BeHg3S2Se2 (R3m)

This crystal was built from BeZn3S2Se2 (R3m; itself made from BeZn3S4 by substitution) by replacing Zn by Hg.

Structure relaxed by PBEsol in the program VASP. Also run on that structure: the hybrid HSE06 (VASP). Relaxed separately: the machine-learned potential PET-MAD-S 1.6+D3(BJ) and r2SCAN (VASP).

Computing times, on virtual CPUs of a shared Intel Xeon server
Method | k-points | One run
PBEsol (VASP) | 7×7×7 | 3.2 min on 1 CPU
r2SCAN (VASP) | 7×7×7 | 2.6 min on 6 CPUs
TPSSh (VASP) | 4×4×4 | 4.6 min on 16 CPUs
HSE06 (VASP) | 4×4×4 | 7.3 min on 16 CPUs
PET-MAD-S 1.6+D3(BJ) | n/a | under 1 s on 1 CPU
One run is the wall time to compute the 8-atom cell from scratch, at fixed geometry with those k-points, plus any analysis of its bands, orbitals and charges, which differs between methods.

Spin-orbit coupling is left out of the properties listed below, though the crystal holds Hg. The formation energy's elemental references include the S8 molecule.

The crystal is trigonal, R3m (No. 160, hexagonal axes), with a = 4.057 Å, c = 40.545 Å. Its sites are Be 3a (0, 0, 0.2538); S 3a (0, 0, 0.0566), 3a (0, 0, 0.3043); Hg 3a (0, 0, 0.9951), 3a (0, 0, 0.7478), 3a (0, 0, 0.5081); Se 3a (0, 0, 0.8120), 3a (0, 0, 0.5723). Be has 1 S at 2.05 and 3 Se at 2.42 Å.

At 0 K, PBEsol finds no imaginary vibration at the zone centre.

Property | PBEsol | HSE06 | PET-MAD-S 1.6+D3(BJ) | r2SCAN
Band gap (eV) | 0.00 | 0.52 | n/a | 0.00
Formation energy (eV/atom) | −0.289 | n/a | −0.388 | n/a
Volume per atom (Å³) | 24.08 | n/a | 24.17 | 24.61
Bulk modulus (GPa) | 59 | n/a | 57 | 58
Shear modulus (GPa) | 17 | n/a | 16 | 16
Debye temperature from elasticity (K) | 180 | n/a | 174 | 174
Highest TO phonon at Γ (cm⁻¹) | 588 | n/a | 619 | 595

It has no band gap in PBEsol.